Relaxed structures: BiVO4

In BiVO4, one V atom in 6 was replaced by Li or Cr. All runs used one cell of 36 atoms, in which the atoms and the lattice relaxed.

Li substituting for V in BiVO4 (I41/amd), 1 in 6, relaxed in HSE06:
36
Lattice="-0.0211 7.0991 -0.0046 7.0991 -0.0211 0.0046 -3.5659 3.5659 -9.9247" pbc="T T T"
V 0.068 7.03 -9.858
Bi 3.497 3.587 -9.725
O 1.249 3.581 -9.367
O -1.336 3.58 -9.336
O -1.357 6.987 -8.85
O 1.308 6.948 -8.63
V -0.04 3.482 -8.263
Bi 3.563 6.954 -8.253
O 3.468 8.969 -8.164
O 3.479 4.987 -7.861
O -0.044 9.202 -7.344
O -0.029 4.668 -6.984
Li 3.482 3.488 -6.621
Bi -0.085 7.041 -6.626
O 4.641 7.076 -6.263
O 2.075 7.082 -5.907
O 4.98 3.485 -5.381
O 1.863 3.496 -5.083
Bi -0.151 3.591 -4.993
V 3.455 7.066 -4.984
O -0.179 8.435 -4.621
O -0.139 5.769 -4.402
O 3.553 5.769 -3.91
O 3.554 8.355 -3.879
Bi 3.581 3.503 -3.517
V -0.096 7.194 -3.393
O -0.955 3.476 -3.008
O 1.252 7.353 -2.465
O 1.644 3.539 -2.283
O 5.726 7.301 -2.279
V 0.142 3.702 -1.663
Bi 3.592 7.153 -1.663
O 3.761 2.188 -1.043
O -0.022 5.204 -1.044
O 3.793 4.812 -0.862
O -0.085 2.605 -0.318

Li substituting for V in BiVO4 (I41/amd), 1 in 6, relaxed in PBEsol:
36
Lattice="-0.0099 7.1111 -0.0193 7.1111 -0.0099 0.0193 -3.5869 3.5869 -9.8426" pbc="T T T"
V 0.015 7.103 -9.817
Bi 3.505 3.644 -9.658
O -1.34 3.574 -9.321
O 1.249 3.569 -9.273
O -1.383 7.084 -8.771
O 1.281 7.084 -8.61
V -0.058 3.544 -8.192
Bi 3.514 7.007 -8.128
O 3.49 9.062 -8.057
O 3.495 4.991 -7.777
O -0.063 9.339 -7.126
O -0.049 4.805 -7.009
Li 3.403 3.436 -6.556
Bi -0.051 7.104 -6.576
O 4.761 7.096 -6.123
O 2.184 7.092 -6.025
O 4.958 3.529 -5.336
O 1.917 3.534 -5.076
Bi -0.138 3.558 -5.004
V 3.5 7.086 -4.94
O -0.07 8.436 -4.541
O -0.071 5.772 -4.381
O 3.525 8.394 -3.859
O 3.531 5.804 -3.811
Bi 3.61 3.538 -3.455
V -0.051 7.17 -3.335
O -1.022 3.468 -2.992
O 1.609 3.505 -2.31
O 1.278 7.311 -2.307
O 5.746 7.299 -2.259
V 0.104 3.671 -1.654
Bi 3.537 7.105 -1.654
O 3.742 2.202 -1.03
O 3.744 4.846 -1.002
O -0.063 5.177 -0.999
O -0.1 2.546 -0.317

Li substituting for V in BiVO4 (I41/amd), 1 in 6, relaxed in r2SCAN:
36
Lattice="-0.0151 7.1067 -0.0191 7.1067 -0.0151 0.0191 -3.5868 3.5868 -9.9014" pbc="T T T"
V 0.019 7.087 -9.869
Bi 3.497 3.631 -9.702
O -1.346 3.567 -9.35
O 1.246 3.566 -9.316
O -1.391 7.074 -8.834
O 1.279 7.059 -8.652
V -0.058 3.532 -8.231
Bi 3.512 6.999 -8.187
O 3.477 9.04 -8.101
O 3.485 5.002 -7.817
O -0.061 9.317 -7.18
O -0.046 4.782 -7.033
Li 3.413 3.446 -6.596
Bi -0.059 7.096 -6.615
O 4.733 7.094 -6.178
O 2.162 7.094 -6.05
O 4.969 3.518 -5.375
O 1.9 3.525 -5.109
Bi -0.141 3.561 -5.024
V 3.483 7.082 -4.98
O -0.096 8.434 -4.578
O -0.081 5.764 -4.396
O 3.519 5.794 -3.861
O 3.518 8.386 -3.894
Bi 3.598 3.53 -3.49
V -0.068 7.174 -3.361
O -0.999 3.463 -3.012
O 1.619 3.51 -2.308
O 1.264 7.331 -2.349
O 5.721 7.296 -2.289
V 0.11 3.678 -1.664
Bi 3.535 7.103 -1.664
O 3.743 2.183 -1.02
O 3.763 4.832 -0.979
O -0.058 5.187 -1.02
O -0.105 2.569 -0.316

Cr substituting for V in BiVO4 (I41/amd), 1 in 6, spin-polarized, relaxed in HSE06:
{"group": "I-4m2", "cell": {"a": 7.311, "c": 19.21}, "sites": [["Bi", "2a", 0, 0, 0], ["Bi", "2c", 0, 0.5, 0.25], ["Bi", "4e", 0, 0, 0.3339], ["Bi", "4f", 0, 0.5, 0.583], ["Cr", "2b", 0, 0, 0.5], ["O", "8i", 0, 0.1781, 0.5556], ["O", "8i", 0, 0.18, 0.8899], ["O", "8i", 0, 0.18, 0.2223], ["O", "8i", 0, 0.3201, 0.3605], ["O", "8i", 0, 0.3204, 0.0271], ["O", "8i", 0, 0.3207, 0.6935], ["V", "2d", 0, 0.5, 0.75], ["V", "4e", 0, 0, 0.1664], ["V", "4f", 0, 0.5, 0.0834]]}

Cr substituting for V in BiVO4 (I41/amd), 1 in 6, spin-polarized, relaxed in PBEsol:
{"group": "I-4m2", "cell": {"a": 7.299, "c": 19.217}, "sites": [["Bi", "2a", 0, 0, 0], ["Bi", "2c", 0, 0.5, 0.25], ["Bi", "4e", 0, 0, 0.3331], ["Bi", "4f", 0, 0.5, 0.583], ["Cr", "2b", 0, 0, 0.5], ["O", "8i", 0, 0.1782, 0.5563], ["O", "8i", 0, 0.1811, 0.2228], ["O", "8i", 0, 0.1817, 0.8905], ["O", "8i", 0, 0.3187, 0.3598], ["O", "8i", 0, 0.3189, 0.0269], ["O", "8i", 0, 0.3193, 0.6928], ["V", "2d", 0, 0.5, 0.75], ["V", "4e", 0, 0, 0.1662], ["V", "4f", 0, 0.5, 0.0836]]}

Cr substituting for V in BiVO4 (I41/amd), 1 in 6, spin-polarized, relaxed in r2SCAN:
{"group": "I-4m2", "cell": {"a": 7.302, "c": 19.314}, "sites": [["Bi", "2a", 0, 0, 0], ["Bi", "2c", 0, 0.5, 0.25], ["Bi", "4e", 0, 0, 0.3336], ["Bi", "4f", 0, 0.5, 0.583], ["Cr", "2b", 0, 0, 0.5], ["O", "8i", 0, 0.1791, 0.5558], ["O", "8i", 0, 0.1812, 0.2225], ["O", "8i", 0, 0.1814, 0.8901], ["O", "8i", 0, 0.3188, 0.3602], ["O", "8i", 0, 0.319, 0.0271], ["O", "8i", 0, 0.3194, 0.6932], ["V", "2d", 0, 0.5, 0.75], ["V", "4e", 0, 0, 0.1663], ["V", "4f", 0, 0.5, 0.0835]]}
